Computed properties of Zr3Ru4Ge4 (Immm)

This crystal was built from Hf3Ni4Ge4 (Immm) by replacing Ni by Ru, then replacing Hf by Zr.

How was it computed?
r2SCAN: meta-GGA DFT (VASP), gave the structure
PBEsol: plane-wave DFT (VASP), relaxed for itself
PET-OMAD-S: machine-learned potential, relaxed for itself
EV93: DFT with a GGA for band gaps (VASP), at the r2SCAN geometry

Computing times, on virtual CPUs of a shared Intel Xeon server
Method | k-points | One run
r2SCAN (VASP) | 8×8×8 | 4.9 min on 16 CPUs
PBEsol (VASP) | 8×8×8 | 3.1 min on 8 CPUs
EV93 (VASP) | 8×8×8 | 6 min on 4 CPUs
PET-OMAD-S | n/a | under 1 s on 1 CPU
One run is the wall time to compute the 11-atom cell from scratch, at fixed geometry with those k-points, plus any analysis of its bands, orbitals and charges, which differs between methods.

EV93 is Engel and Vosko's GGA, whose exchange was fitted to atoms' potentials and not to energies. The density of states is a broadened average over interpolated bands, and can be 20% or more from the value at the Fermi level itself.

What does the calculation predict?
Property | Method and value
Formation energy (eV/atom) | r2SCAN gives −0.657, PBEsol gives −0.635, PET-OMAD-S gives −0.653
Volume per atom (Å³) | r2SCAN gives 16.54, PBEsol gives 16.24, PET-OMAD-S gives 16.21
Bulk modulus (GPa) | PET-OMAD-S gives 178
Density of states within 0.4 eV of E_F (states/eV per atom) | r2SCAN gives 0.63, PBEsol gives 0.69, EV93 gives 0.69

It has no band gap in r2SCAN, and the states at the Fermi level are mainly Ru d.

What is known of its stability?
At 0 K, PET-OMAD-S finds no imaginary vibration in a supercell of 44 atoms.

Where are the atoms?
The crystal is orthorhombic (Immm). Its primitive cell in extended XYZ format, in Å:
11
Lattice="-3.9326 0 0 0 6.9575 0 1.9663 -3.4787 -6.65" pbc="T T T"
Ru -1.966 5.568 -2.314
Ru 0 -2.09 -4.336
Ru -1.966 1.389 -2.314
Ru 0 2.09 -4.336
Ge -1.966 4.836 0
Ge -1.966 2.121 0
Ge -1.966 3.479 -3.754
Ge 0 0 -2.896
Zr 0 0 0
Zr 0 3.479 -1.677
Zr -1.966 0 -4.973